Relaxed structures: TaMoS3Se

In TaMoS3Se, a fraction x of the Ta atoms was replaced by V. Every composition used one cell of 12 atoms with 2 of these sites, and the atoms and the lattice relaxed.

TaMoS3Se (Cm), relaxed in r2SCAN+D3(BJ) (VASP):
{"group": "Cm", "cell": {"a": 5.688, "b": 3.283, "c": 12.432, "beta": 98.79}, "sites": [["Mo", "2a", 0.4974, 0, 0.4922], ["S", "2a", 0.1234, 0, 0.3705], ["S", "2a", 0.1249, 0.5, 0.8749], ["S", "2a", 0.21, 0.5, 0.1295], ["Se", "2a", 0.2097, 0, 0.6286], ["Ta", "2a", 0.0006, 0, 0.0023]]}

TaMoS3Se (Cm), relaxed in rev-vdW-DF2 (VASP):
{"group": "Cm", "cell": {"a": 5.686, "b": 3.28, "c": 12.377, "beta": 98.85}, "sites": [["Mo", "2a", 0.0024, 0.5, 0.5079], ["S", "2a", 0.2895, 0, 0.8687], ["S", "2a", 0.376, 0, 0.1272], ["S", "2a", 0.377, 0.5, 0.6311], ["Se", "2a", 0.2892, 0.5, 0.3691], ["Ta", "2a", 0.4998, 0.5, 0.998]]}

TaVMo2S6Se2 (Pm), spin-polarized, relaxed in rev-vdW-DF2 (VASP):
{"group": "Pm", "cell": {"a": 5.621, "b": 3.248, "c": 12.287, "beta": 98.73}, "sites": [["Mo", "1a", 0.4974, 0, 0.4917], ["Mo", "1b", 0.9976, 0.5, 0.4917], ["S", "1a", 0.1227, 0, 0.3668], ["S", "1a", 0.6344, 0, 0.8751], ["S", "1a", 0.719, 0, 0.1296], ["S", "1b", 0.1169, 0.5, 0.8786], ["S", "1b", 0.1989, 0.5, 0.1261], ["S", "1b", 0.6226, 0.5, 0.3667], ["Se", "1a", 0.211, 0, 0.6328], ["Se", "1b", 0.7108, 0.5, 0.6323], ["Ta", "1b", 0.5002, 0.5, 0.0024], ["V", "1a", 0.0004, 0, 0.0021]]}

VMoS3Se (Cm), spin-polarized, relaxed in r2SCAN+D3(BJ) (VASP):
{"group": "Cm", "cell": {"a": 5.557, "b": 3.208, "c": 12.363, "beta": 98.62}, "sites": [["Mo", "2a", 0.4972, 0, 0.4914], ["S", "2a", 0.1224, 0, 0.3669], ["S", "2a", 0.1276, 0.5, 0.883], ["S", "2a", 0.2076, 0.5, 0.1229], ["Se", "2a", 0.2103, 0, 0.6307], ["V", "2a", 0.0009, 0, 0.003]]}

VMoS3Se (Cm), spin-polarized, relaxed in rev-vdW-DF2 (VASP):
{"group": "Cm", "cell": {"a": 5.555, "b": 3.208, "c": 12.148, "beta": 98.76}, "sites": [["Mo", "2a", 0.0031, 0.5, 0.5089], ["S", "2a", 0.2916, 0, 0.8751], ["S", "2a", 0.3729, 0, 0.1192], ["S", "2a", 0.3789, 0.5, 0.6363], ["Se", "2a", 0.2886, 0.5, 0.3651], ["V", "2a", 0.499, 0.5, 0.9974]]}
